Relaxed structures: Zr5NbC6

In Zr5NbC6, one C atom in 18 (site 2 of 2) was replaced by N or Si. All runs used one cell of 36 atoms, in which the atoms and the lattice relaxed.

Zr5NbC6 (C2/m), relaxed in N12 (VASP):
{"group": "C2/m", "cell": {"a": 5.636, "b": 9.753, "c": 5.637, "beta": 109.49}, "sites": [["C", "4i", 0.2448, 0.5, 0.2536], ["C", "8j", 0.2451, 0.3366, 0.7451], ["Nb", "2d", 0, 0.5, 0.5], ["Zr", "2a", 0, 0, 0], ["Zr", "4g", 0, 0.3331, 0], ["Zr", "4h", 0, 0.1663, 0.5]]}

Zr5NbC6 (C2/m), relaxed in r2SCAN+D3(BJ) (our DFT code):
{"group": "C2/m", "cell": {"a": 5.7, "b": 9.865, "c": 5.7, "beta": 109.49}, "sites": [["C", "4i", 0.2448, 0.5, 0.2537], ["C", "8j", 0.2451, 0.3367, 0.7453], ["Nb", "2d", 0, 0.5, 0.5], ["Zr", "2a", 0, 0, 0], ["Zr", "4g", 0, 0.3333, 0], ["Zr", "4h", 0, 0.1664, 0.5]]}

Zr5NbC6 (C2/m), relaxed in HSE06 (our DFT code):
{"group": "C2/m", "cell": {"a": 5.691, "b": 9.849, "c": 5.693, "beta": 109.51}, "sites": [["C", "4i", 0.2445, 0.5, 0.254], ["C", "8j", 0.2449, 0.3369, 0.7451], ["Nb", "2d", 0, 0.5, 0.5], ["Zr", "2a", 0, 0, 0], ["Zr", "4g", 0, 0.3333, 0], ["Zr", "4h", 0, 0.1664, 0.5]]}

N substituting for C (site 2 of 2) in Zr5NbC6 (C2/m), 1 in 18, relaxed in r2SCAN (our DFT code):
36
Lattice="-0.9483 -4.9416 -5.3842 -0.9513 4.9484 -5.3899 7.6158 0.0008 -5.3854" pbc="T T T"
Zr 4.766 -1.639 -13.465
C 5.761 0.007 -12.145
Zr 3.812 -3.289 -10.767
Zr 0.957 -1.643 -10.769
Zr 3.815 0.001 -10.769
Zr 0.965 1.649 -10.774
Zr 3.811 3.301 -10.773
C -0.923 -1.604 -9.393
C 4.782 -1.614 -9.402
C 1.862 0.009 -9.406
C -0.918 1.61 -9.393
C 4.782 1.615 -9.401
Zr 0.01 -3.287 -8.073
Zr 5.706 -3.293 -8.074
Zr 2.855 -1.646 -8.075
Nb 5.71 0.002 -8.083
Nb -0.026 0.052 -8.119
Zr 2.858 1.648 -8.078
Nb 2.861 4.944 -8.079
C 0.991 -4.935 -6.752
C 3.787 -3.323 -6.755
C 6.646 -1.612 -6.755
C 3.835 0 -6.754
C 0.93 1.61 -6.764
C 6.656 1.625 -6.756
C 3.788 3.332 -6.76
N 0.953 -1.646 -6.735
Zr -0.943 -1.648 -5.386
Zr 1.904 -0.005 -5.389
Zr 7.607 -0.003 -5.393
Zr -0.95 1.65 -5.391
C 2.871 -1.613 -4.021
C -0.026 0 -4.025
C 5.671 0.002 -4.017
C 2.865 1.621 -4.016
Zr 0.955 -1.635 -2.689

N substituting for C (site 2 of 2) in Zr5NbC6 (C2/m), 1 in 18, relaxed in PBEsol (our DFT code):
36
Lattice="-0.9398 -4.9006 -5.3391 -0.9417 4.906 -5.3437 7.5506 0.001 -5.341" pbc="T T T"
Zr 4.725 -1.626 -13.352
Nb 1.897 0.004 -13.351
C 5.711 0.006 -12.043
Zr 3.78 -3.26 -10.677
Zr 3.783 0.001 -10.679
Zr 0.954 1.639 -10.684
Zr 3.78 3.27 -10.683
C -0.915 -1.594 -9.315
C 4.741 -1.603 -9.323
C 1.849 0.008 -9.327
C -0.912 1.6 -9.317
C 4.741 1.603 -9.323
Zr 0.01 -3.26 -8.005
Zr 5.659 -3.266 -8.009
Zr 2.83 -1.631 -8.008
Nb -0.016 0.037 -8.039
Nb 5.663 0.001 -8.015
Zr 2.835 1.634 -8.011
C 0.982 -4.895 -6.695
C 3.756 -3.295 -6.698
N 0.942 -1.625 -6.685
C 6.589 -1.6 -6.7
C 3.804 0 -6.697
C 0.925 1.598 -6.706
C 6.598 1.611 -6.7
C 3.758 3.302 -6.702
Zr -0.933 -1.636 -5.341
Zr 1.887 -0.006 -5.345
Zr 7.544 -0.001 -5.346
Zr -0.941 1.638 -5.344
Zr 1.89 3.268 -5.341
C 2.846 -1.602 -3.987
C -0.025 0.001 -3.99
C 5.624 0.003 -3.985
C 2.842 1.607 -3.982
Zr 0.946 -1.624 -2.667

N substituting for C (site 2 of 2) in Zr5NbC6 (C2/m), 1 in 18, relaxed in N12 (VASP):
36
Lattice="-0.9338 -4.8711 -5.3072 -0.9356 4.8766 -5.3119 7.5063 0.0011 -5.31" pbc="T T T"
Zr 4.698 -1.616 -13.273
Nb 1.887 0.004 -13.271
C 5.678 0.006 -11.972
Zr 3.759 -3.24 -10.614
Zr 3.762 0.001 -10.616
Zr 0.951 1.628 -10.618
Zr 3.759 3.25 -10.619
C -0.909 -1.584 -9.259
C 4.714 -1.593 -9.268
C 1.839 0.008 -9.272
C -0.907 1.592 -9.263
C 4.715 1.593 -9.267
Zr 0.01 -3.241 -7.958
Zr 5.627 -3.247 -7.962
Zr 2.816 -1.621 -7.961
Nb -0.016 0.038 -7.993
Nb 5.63 0.001 -7.968
Zr 2.82 1.624 -7.963
C 0.978 -4.865 -6.654
C 3.735 -3.277 -6.659
C 6.55 -1.59 -6.662
C 3.783 -0.001 -6.657
C 0.92 1.589 -6.667
C 6.558 1.6 -6.663
C 3.736 3.282 -6.663
N 0.936 -1.613 -6.647
Zr -0.929 -1.627 -5.308
Zr 1.877 -0.005 -5.313
Zr 7.5 -0.001 -5.315
Zr -0.935 1.629 -5.312
Zr 1.879 3.248 -5.309
C 2.831 -1.591 -3.962
C -0.025 0.002 -3.966
C 5.591 0.003 -3.962
C 2.826 1.595 -3.958
Zr 0.94 -1.614 -2.652

N substituting for C (site 2 of 2) in Zr5NbC6 (C2/m), 1 in 18, relaxed in r2SCAN+D3(BJ) (our DFT code):
36
Lattice="-0.9452 -4.9248 -5.3658 -0.9478 4.9312 -5.3711 7.5894 0.0009 -5.3668" pbc="T T T"
Zr 4.749 -1.634 -13.418
C 5.741 0.006 -12.103
Zr 3.799 -3.277 -10.73
Zr 3.802 0.001 -10.732
Zr 0.961 1.644 -10.737
Zr 3.798 3.289 -10.736
C -0.92 -1.6 -9.361
C 4.765 -1.609 -9.37
C 1.856 0.008 -9.374
C -0.915 1.605 -9.362
C 4.766 1.61 -9.369
Nb -0.024 0.048 -8.088
Nb 5.691 0.001 -8.055
Zr 2.849 1.642 -8.051
Nb 2.851 4.928 -8.052
Zr 0.009 -3.276 -8.045
Zr 5.686 -3.282 -8.047
Zr 2.845 -1.64 -8.048
C 0.987 -4.918 -6.729
C 3.774 -3.312 -6.732
N 0.949 -1.638 -6.714
C 6.623 -1.607 -6.732
C 3.822 -0.001 -6.731
C 0.928 1.605 -6.74
C 6.633 1.619 -6.732
C 3.775 3.32 -6.736
Zr -0.94 -1.643 -5.367
Zr 1.897 -0.005 -5.37
Zr 7.581 -0.002 -5.373
Zr -0.947 1.645 -5.371
Zr 1.898 3.286 -5.367
C 2.861 -1.608 -4.008
C -0.026 0.001 -4.011
C 5.651 0.002 -4.004
C 2.855 1.615 -4.002
Zr 0.951 -1.63 -2.68

N substituting for C (site 2 of 2) in Zr5NbC6 (C2/m), 1 in 18, relaxed in HSE06 (our DFT code):
36
Lattice="-0.944 -4.9167 -5.3576 -0.947 4.9233 -5.3631 7.5778 0.0007 -5.358" pbc="T T T"
Zr 4.741 -1.631 -13.398
Nb 1.903 0.002 -13.396
C 2.824 -1.599 -12.085
C 5.734 0.006 -12.086
Zr 3.792 -3.272 -10.713
Zr 0.951 -1.636 -10.715
Zr 3.796 0.001 -10.715
Zr 0.96 1.64 -10.72
Zr 3.792 3.284 -10.719
C 4.759 -1.605 -9.354
C 1.85 0.009 -9.358
C 4.759 1.605 -9.353
C -0.919 -1.594 -9.345
C -0.913 1.599 -9.346
Nb -0.026 0.05 -8.078
Zr 0.009 -3.271 -8.033
Zr 5.677 -3.277 -8.034
Zr 2.84 -1.638 -8.034
Nb 5.681 0.002 -8.043
Zr 2.844 1.639 -8.038
C 0.988 -4.911 -6.719
C 3.767 -3.308 -6.722
N 0.946 -1.635 -6.703
C 6.612 -1.602 -6.722
C 3.818 -0.001 -6.722
C 0.924 1.6 -6.732
C 6.622 1.615 -6.722
Zr -0.939 -1.64 -5.36
Zr 1.894 -0.005 -5.362
Zr 7.569 -0.003 -5.366
Zr -0.946 1.642 -5.364
C 2.858 -1.603 -4
C -0.028 0 -4.004
C 5.64 0.002 -3.996
C 2.852 1.612 -3.994
Zr 0.95 -1.627 -2.676

Si substituting for C (site 2 of 2) in Zr5NbC6 (C2/m), 1 in 18, relaxed in r2SCAN (our DFT code):
36
Lattice="-0.9567 -4.9936 -5.4375 -0.9608 4.9909 -5.4344 7.7016 -0.0049 -5.4368" pbc="T T T"
Zr 4.814 1.642 -13.572
C 5.794 0.007 -12.254
C 2.896 1.62 -12.255
Zr 3.859 0.006 -10.888
Zr 6.735 1.669 -10.881
Zr 3.863 3.321 -10.864
Zr 6.631 -1.67 -10.797
Zr 1.033 1.571 -10.816
C 1.971 -3.352 -9.488
C -0.964 -1.63 -9.515
C 4.835 -1.646 -9.491
C 1.918 -0.007 -9.503
C -0.959 1.635 -9.484
C 4.836 1.634 -9.485
C 1.976 3.363 -9.462
C 4.776 4.974 -9.49
Zr 3.015 -1.674 -8.22
Nb -0.079 0.109 -8.229
Zr 5.774 3.327 -8.163
Nb 5.778 0.02 -8.125
Zr 2.897 1.663 -8.147
Zr 0.011 3.326 -8.146
Nb 2.906 4.954 -8.147
Si 0.947 -1.632 -6.822
C 6.72 -1.634 -6.812
C 3.914 0.008 -6.814
C 6.697 1.613 -6.826
C 0.943 1.658 -6.821
C 3.832 3.362 -6.83
C 1.003 4.966 -6.816
Zr 4.817 1.645 -5.452
Zr 7.694 -0.017 -5.446
Zr 2.005 0.089 -5.362
Zr 1.92 3.328 -5.439
C -0.054 -0.01 -4.054
Zr 0.895 1.558 -2.785

Si substituting for C (site 2 of 2) in Zr5NbC6 (C2/m), 1 in 18, relaxed in PBEsol (our DFT code):
36
Lattice="-0.9484 -4.9491 -5.3889 -0.9528 4.9483 -5.3873 7.6332 -0.0042 -5.3884" pbc="T T T"
Zr 4.771 1.63 -13.454
C 5.744 0.006 -12.147
C 2.866 1.609 -12.147
Zr 3.825 0.006 -10.79
Zr 6.675 1.656 -10.787
Zr 3.827 3.291 -10.768
Zr 6.568 -1.658 -10.704
Zr 1.025 1.559 -10.716
C 1.951 -3.317 -9.397
C -0.953 -1.616 -9.428
C 4.792 -1.629 -9.405
C 1.898 -0.009 -9.412
C -0.952 1.628 -9.408
C 4.792 1.621 -9.402
C 1.954 3.331 -9.383
C 4.734 4.934 -9.407
Nb -0.08 0.111 -8.162
Zr 2.992 -1.656 -8.145
Nb 5.725 0.016 -8.058
Zr 2.871 1.649 -8.073
Zr 0.01 3.298 -8.078
Zr 5.723 3.299 -8.09
Nb 2.879 4.921 -8.072
Si 0.939 -1.617 -6.763
C 6.66 -1.62 -6.754
C 3.874 0.006 -6.752
C 0.936 1.642 -6.76
C 6.642 1.605 -6.765
C 3.8 3.331 -6.767
C 0.994 4.927 -6.757
Zr 7.625 -0.014 -5.4
Zr 4.774 1.635 -5.403
Zr 1.904 3.297 -5.389
Zr 1.989 0.09 -5.312
C -0.052 -0.012 -4.025
Zr 0.884 1.542 -2.763

Si substituting for C (site 2 of 2) in Zr5NbC6 (C2/m), 1 in 18, relaxed in N12 (VASP):
36
Lattice="-0.9424 -4.9189 -5.3564 -0.9472 4.9181 -5.3548 7.5887 -0.0045 -5.3562" pbc="T T T"
Zr 4.744 1.619 -13.374
C 5.712 0.006 -12.075
C 2.848 1.597 -12.074
Zr 3.803 0.006 -10.723
Zr 1.019 1.549 -10.651
Zr 6.636 1.646 -10.724
Zr 3.805 3.269 -10.702
Zr 6.528 -1.649 -10.643
C -0.946 -1.603 -9.371
C 1.888 -0.013 -9.35
C -0.949 1.622 -9.358
C 4.706 4.904 -9.351
C 1.943 -3.295 -9.332
C 4.767 -1.617 -9.346
C 4.765 1.61 -9.344
C 1.943 3.309 -9.325
Zr 2.978 -1.646 -8.091
Nb -0.081 0.112 -8.118
Nb 5.692 0.016 -8.012
Zr 2.855 1.637 -8.022
Zr 0.009 3.278 -8.032
Zr 5.689 3.279 -8.042
Nb 2.862 4.891 -8.021
Si 0.933 -1.605 -6.724
C 6.621 -1.61 -6.717
C 3.852 0.004 -6.708
C 0.93 1.629 -6.721
C 6.604 1.599 -6.725
C 3.778 3.309 -6.724
C 0.988 4.898 -6.716
Zr 7.578 -0.013 -5.371
Zr 4.747 1.626 -5.368
Zr 1.893 3.276 -5.355
Zr 1.979 0.09 -5.276
C -0.053 -0.014 -4.007
Zr 0.879 1.532 -2.748

Si substituting for C (site 2 of 2) in Zr5NbC6 (C2/m), 1 in 18, relaxed in r2SCAN+D3(BJ) (our DFT code):
36
Lattice="-0.9535 -4.9757 -5.4178 -0.9574 4.9734 -5.4151 7.6734 -0.0045 -5.4169" pbc="T T T"
Zr 4.797 1.637 -13.523
C 5.773 0.007 -12.21
C 2.884 1.615 -12.211
Zr 6.607 -1.665 -10.76
Zr 3.845 0.007 -10.848
Zr 1.029 1.567 -10.776
Zr 6.71 1.663 -10.842
Zr 3.848 3.309 -10.824
C 1.963 -3.338 -9.452
C -0.96 -1.625 -9.48
C 4.817 -1.639 -9.456
C 1.91 -0.008 -9.467
C -0.956 1.631 -9.452
C 4.818 1.628 -9.451
C 4.759 4.958 -9.456
C 1.968 3.351 -9.429
Zr 3.002 -1.667 -8.189
Nb -0.077 0.107 -8.2
Nb 5.757 0.019 -8.097
Zr 2.886 1.658 -8.117
Zr 0.011 3.314 -8.118
Zr 5.753 3.315 -8.133
Nb 2.894 4.94 -8.117
Si 0.944 -1.626 -6.797
C 6.695 -1.628 -6.788
C 3.898 0.008 -6.789
C 6.674 1.61 -6.801
C 0.94 1.651 -6.796
C 3.819 3.35 -6.804
C 1 4.95 -6.792
Zr 7.666 -0.015 -5.427
Zr 4.799 1.641 -5.432
Zr 1.913 3.315 -5.418
Zr 1.997 0.088 -5.343
C -0.054 -0.01 -4.041
Zr 0.891 1.554 -2.775

Si substituting for C (site 2 of 2) in Zr5NbC6 (C2/m), 1 in 18, relaxed in HSE06 (our DFT code):
36
Lattice="-0.9521 -4.9682 -5.4109 -0.9566 4.9655 -5.4076 7.6635 -0.0053 -5.4096" pbc="T T T"
Zr 4.79 1.633 -13.504
C 5.768 0.006 -12.194
C 2.88 1.611 -12.196
Zr 3.839 0.006 -10.834
Zr 1.029 1.562 -10.762
Zr 6.701 1.661 -10.827
Zr 3.844 3.303 -10.81
Zr 6.596 -1.662 -10.744
C -0.958 -1.62 -9.467
C 1.906 -0.008 -9.453
C 1.961 -3.336 -9.439
C 4.811 -1.636 -9.443
C -0.954 1.626 -9.437
C 4.813 1.623 -9.437
C 1.967 3.348 -9.414
C 4.75 4.948 -9.442
Zr 3.001 -1.666 -8.179
Nb -0.079 0.111 -8.191
Nb 5.75 0.02 -8.085
Zr 2.882 1.654 -8.107
Zr 0.011 3.309 -8.105
Zr 5.744 3.31 -8.122
Nb 2.891 4.928 -8.107
Si 0.942 -1.623 -6.789
C 6.686 -1.624 -6.779
C 3.895 0.007 -6.781
C 0.937 1.646 -6.788
C 6.664 1.604 -6.792
C 3.812 3.347 -6.797
C 1 4.941 -6.784
Zr 7.656 -0.018 -5.419
Zr 4.792 1.636 -5.425
Zr 1.91 3.31 -5.412
Zr 1.995 0.089 -5.335
C -0.056 -0.01 -4.034
Zr 0.889 1.549 -2.772
